Relaxed structures: Si2GeSn

A uniaxial stress strained Si2GeSn along [110]. Positive strain is tensile. Indices refer to the conventional cell of the ordered crystal (P-4m2). On the cubic axes of the simpler crystal in which Ge and Sn aren't told apart, [110] is of the type <100>. The atoms and the rest of the lattice relaxed, so that the only stress is the imposed one.

Si2GeSn (P-4m2), -1.6% uniaxial strain along [110], relaxed in PBE (VASP):
{"group": "C222", "cell": {"a": 5.734, "b": 5.855, "c": 5.876}, "sites": [["Ge", "2a", 0, 0, 0], ["Si", "4k", 0.25, 0.25, 0.7684], ["Sn", "2c", 0, 0.5, 0.5]]}

Si2GeSn (P-4m2), -0.8% uniaxial strain along [110], relaxed in PBE (VASP):
{"group": "C222", "cell": {"a": 5.781, "b": 5.841, "c": 5.862}, "sites": [["Ge", "2a", 0, 0, 0], ["Si", "4k", 0.25, 0.25, 0.7684], ["Sn", "2c", 0, 0.5, 0.5]]}

Si2GeSn (P-4m2), +0.8% uniaxial strain along [110], relaxed in PBE (VASP):
{"group": "C222", "cell": {"a": 5.816, "b": 5.874, "c": 5.836}, "sites": [["Ge", "2a", 0, 0, 0], ["Si", "4k", 0.25, 0.25, 0.2317], ["Sn", "2c", 0, 0.5, 0.5]]}

Si2GeSn (P-4m2), +1.6% uniaxial strain along [110], relaxed in PBE (VASP):
{"group": "C222", "cell": {"a": 5.805, "b": 5.921, "c": 5.824}, "sites": [["Ge", "2a", 0, 0, 0], ["Si", "4k", 0.25, 0.25, 0.2318], ["Sn", "2c", 0, 0.5, 0.5]]}

Si2GeSn (P-4m2), +1.6% uniaxial strain along [110], other dimensions held, relaxed in PBE (VASP):
{"group": "C222", "cell": {"a": 5.828, "b": 5.921, "c": 5.847}, "sites": [["Ge", "2a", 0, 0, 0], ["Si", "4k", 0.25, 0.25, 0.2319], ["Sn", "2c", 0, 0.5, 0.5]]}
